Relaxed structures: In3Al2P3As2

Films of In3Al2P3As2 with (010) faces were cut to different thicknesses. Each has the bulk's composition, and bare surfaces. Indices refer to the conventional cell of the ordered crystal (Cm). The in-plane lattice was held at the bulk's, and all atoms relaxed.

In3Al2P3As2 (Cm), relaxed in PBEsol (GPAW):
{"group": "Cm", "cell": {"a": 13.577, "b": 4.086, "c": 10.032, "beta": 119.65}, "sites": [["Al", "2a", 0.0019, 0, 0.994], ["Al", "2a", 0.4023, 0, 0.616], ["As", "2a", 0.308, 0.5, 0.9526], ["As", "2a", 0.4046, 0, 0.3732], ["In", "2a", 0.1042, 0.5, 0.393], ["In", "2a", 0.1937, 0, 0.7904], ["In", "2a", 0.2964, 0.5, 0.2044], ["P", "2a", 0.088, 0.5, 0.1286], ["P", "2a", 0.2087, 0, 0.5476], ["P", "2a", 0.4922, 0.5, 0.7502]]}

The (010) surface of In3Al2P3As2 (Cm), 4.1 Å film, relaxed in PBEsol (GPAW):
20
Lattice="12.2558 -0.0003 0 -2.713 9.6581 0 0 0 15.0439" pbc="T T F"
As 3.095 3.39 6.129
As 9.75 5.079 6.144
P -1.28 9.165 6.242
P 8.419 1.435 6.308
P 4.266 7.112 6.467
In 3.192 1.011 7.21
Al 10.02 2.885 7.189
In -0.912 6.872 7.192
Al 4.565 4.949 7.304
In 5.921 8.806 7.336
Al 12.05 0.12 7.74
In 1.15 3.978 7.708
In 7.964 5.84 7.834
In 6.572 2.043 7.852
Al 2.536 7.714 7.855
P -0.505 2.283 8.577
P 0.934 6.264 8.736
P 6.204 4.336 8.802
As 4.978 0.25 8.9
As 7.866 8.219 8.915

The (010) surface of In3Al2P3As2 (Cm), 6.1 Å film, relaxed in PBEsol (GPAW):
30
Lattice="12.2558 -0.0003 0 -2.713 9.6581 0 0 0 17.0879" pbc="T T F"
As 2.76 3.523 6.15
As 9.553 5.106 6.153
P 8.273 1.549 6.263
P 4.014 7.164 6.408
P -1.514 9.257 6.374
In 3.199 1.053 6.815
In -0.899 6.861 6.834
In 5.897 8.783 6.84
Al 10.081 2.86 6.932
Al 4.552 4.96 6.949
As 5.024 0.271 8.544
In 7.093 1.911 8.544
P -0.527 2.286 8.544
In 1.564 3.841 8.544
P 6.187 4.328 8.544
In 8.431 5.597 8.544
P 0.916 6.308 8.544
Al 2.986 7.527 8.544
As 7.803 8.17 8.544
Al -2.456 9.642 8.544
Al 4.552 4.96 10.139
Al 10.081 2.86 10.156
In 5.897 8.783 10.248
In 3.199 1.053 10.273
In -0.899 6.861 10.253
P 4.014 7.164 10.68
P -1.514 9.257 10.714
P 8.273 1.549 10.825
As 2.76 3.523 10.938
As 9.553 5.106 10.935

The (010) surface of In3Al2P3As2 (Cm), 8.2 Å film, relaxed in PBEsol (GPAW):
40
Lattice="12.2558 -0.0003 0 -2.713 9.6581 0 0 0 19.1318" pbc="T T F"
As 2.777 3.511 6.106
As 9.598 5.107 6.117
P 8.254 1.561 6.248
P 4.032 7.156 6.408
P -1.533 9.261 6.374
In 3.139 1.07 6.929
Al 10.003 2.885 7.047
In -0.946 6.889 6.971
In 5.84 8.824 6.966
Al 4.484 4.966 7.07
In 6.969 1.958 8.414
In 1.439 3.845 8.369
In 8.306 5.659 8.353
Al 2.923 7.559 8.447
Al 0.154 0.028 8.454
As 4.962 0.272 8.587
P -0.614 2.302 8.632
P 6.121 4.365 8.636
P 0.891 6.324 8.593
As 7.73 8.207 8.613
P 8.376 1.495 10.538
As 2.959 3.379 10.519
As 9.733 5.101 10.545
P 4.157 7.131 10.499
P -1.364 9.194 10.496
Al 10.407 2.73 10.685
Al 4.925 4.857 10.678
In -0.516 6.787 10.718
In 3.535 0.83 10.778
In 6.21 8.674 10.763
Al 11.969 0.137 12.061
Al 2.519 7.714 12.085
In 6.539 2.06 12.161
In 1.068 3.995 12.166
In 7.91 5.899 12.203
P 11.516 2.327 12.724
P 5.952 4.431 12.758
P 0.769 6.39 12.883
As 4.827 0.278 13.015
As 7.549 8.34 13.026
